Relaxed structures: PbSn2HgTe4

In PbSn2HgTe4, every Te atom was replaced by S or Se. Each began in the structure of PbSn2HgTe4, and the atoms and the lattice relaxed within its symmetry.

PbSn2HgS4 (Cmmm), unstable to distortion according to a learned potential, relaxed in PBEsol (VASP):
{"group": "Cmmm", "cell": {"a": 8.026, "b": 11.477, "c": 4.04}, "sites": [["Hg", "2c", 0, 0.5, 0.5], ["Pb", "2d", 0, 0, 0.5], ["S", "4g", 0.2364, 0.5, 0], ["S", "4j", 0, 0.2533, 0.5], ["Sn", "4e", 0.25, 0.25, 0]]}
